Relaxed structures: GeI2

Sheets with different numbers of (0001) layers were taken from layered GeI2, stacked as in the bulk. Each sheet stands free in vacuum, and its atoms and in-plane lattice relaxed.

GeI2 (R-3m), relaxed in r2SCAN+rVV10:
{"group": "R-3m", "cell": {"a": 4.222, "c": 62.15}, "sites": [["Ge", "3a", 0, 0, 0], ["Ge", "6c", 0, 0, 0.4445], ["I", "6c", 0, 0, 0.1393], ["I", "6c", 0, 0, 0.2503], ["I", "6c", 0, 0, 0.3615]]}

GeI2 (R-3m), relaxed in rVV10:
{"group": "R-3m", "cell": {"a": 4.294, "c": 61.763}, "sites": [["Ge", "3a", 0, 0, 0], ["Ge", "6c", 0, 0, 0.4446], ["I", "6c", 0, 0, 0.1402], ["I", "6c", 0, 0, 0.2511], ["I", "6c", 0, 0, 0.3623]]}

A sheet of GeI2 (R-3m), 1 layer, relaxed in r2SCAN+rVV10:
3
Lattice="4.225 0 0 -2.1125 3.6589 0 0 0 16.5778" pbc="T T F"
I 2.112 1.22 6.539
Ge 0 0 8.289
I 0 2.439 10.038

A sheet of GeI2 (R-3m), 1 layer, relaxed in rVV10:
3
Lattice="4.2872 0 0 -2.1436 3.7128 0 0 0 16.5778" pbc="T T F"
I 2.144 1.238 6.495
Ge 0 0 8.289
I 0 2.475 10.083

A sheet of GeI2 (R-3m), 2 layers, relaxed in r2SCAN+rVV10:
6
Lattice="4.2226 0 0 -2.1113 3.6569 0 0 0 23.4473" pbc="T T F"
I 2.111 1.219 6.507
Ge 0 0 8.256
I 0 2.438 10.007
I 2.111 1.219 13.44
Ge 0 2.438 15.191
I 0 0 16.941

A sheet of GeI2 (R-3m), 2 layers, relaxed in rVV10:
6
Lattice="4.2886 0 0 -2.1443 3.7141 0 0 0 23.4473" pbc="T T F"
I 2.144 1.238 6.483
Ge 0 0 8.275
I 0 2.476 10.069
I 2.144 1.238 13.378
Ge 0 2.476 15.172
I 0 0 16.965

A sheet of GeI2 (R-3m), 3 layers, relaxed in r2SCAN+rVV10:
9
Lattice="4.225 0 0 -2.1125 3.6589 0 0 0 30.2934" pbc="T T F"
I 2.112 1.22 6.501
Ge 0 0 8.249
I 0 2.439 9.999
I 2.112 1.22 13.408
Ge 0 2.439 15.155
I 0 0 16.903
I 2.112 1.22 20.298
Ge 0 2.439 22.047
I 0 0 23.795

A sheet of GeI2 (R-3m), 3 layers, relaxed in rVV10:
9
Lattice="4.2906 0 0 -2.1453 3.7157 0 0 0 30.2934" pbc="T T F"
I 2.145 1.239 6.476
Ge 0 0 8.268
I 0 2.477 10.06
I 2.145 1.239 13.367
Ge 0 2.477 15.158
I 0 0 16.95
I 2.145 1.239 20.233
Ge 0 2.477 22.026
I 0 0 23.817
